Ca2ZrHfO6 (R3m)

Ca2ZrHfO6 was built from Pb2ZrTiO6 (Cm; itself made from BaTiO3 by substitution) by replacing Ti by Hf, then relaxing it anew from a structure of space group R3m, then replacing Pb by Ca.

r2SCAN: meta-GGA DFT (VASP), gave the structure
PBE: plane-wave DFT (VASP), relaxed for itself
MACE-MPA-0: machine-learned potential, relaxed for itself

Computing times, on virtual CPUs of a shared server
Method | k-points | One run
r2SCAN (VASP) | 5×5×5 | not given
r2SCAN (GPAW) | 5×5×5 | 12 min on 2 CPUs
PBE (VASP) | 5×5×5 | not given
LAK (VASP) | 5×5×5 | not given
MACE-MPA-0 | n/a | under 1 s on 1 CPU
One run is the wall time to compute the 10-atom cell from scratch, at fixed geometry with those k-points, plus any analysis of its bands, orbitals and charges, which differs between methods.

A machine-learned potential finds that this structure, once disturbed, distorts and gains at least 112 meV per atom.

The crystal is trigonal (R3m). Its primitive cell in extended XYZ format, in Å:
10
Lattice="-4.8418 -1.6628 2.8801 -4.8418 3.3256 0 -4.8418 -1.6628 -2.8801" pbc="T T T"
O -8.401 -1.732 0
O -5.996 1.577 0
O -8.401 0.866 1.5
O -5.996 -0.789 -1.366
O -8.401 0.866 -1.5
O -5.996 -0.789 1.366
Hf -7.394 0 0
Zr -0.139 0 0
Ca -11.448 0 0
Ca -4.178 0 0

At 0 K, MACE-MPA-0 finds it unstable, with imaginary vibration at the zone centre (down to 200i cm⁻¹).

Band gap (eV): r2SCAN gives 4.45, PBE gives 3.73
Formation energy (eV/atom): r2SCAN gives −3.558, PBE gives −3.252, MACE-MPA-0 gives −3.366
Volume per atom (Å³): r2SCAN gives 13.91, PBE gives 14.24, MACE-MPA-0 gives 14.42
Harmonic-mean electron mass (m_e): r2SCAN gives 0.572, PBE gives 0.485
Harmonic-mean hole mass (m_e): r2SCAN gives 1.46, PBE gives 1.53

In r2SCAN the gap is direct; the valence edge is mainly O p; the conduction edge is mainly Ca s and O s.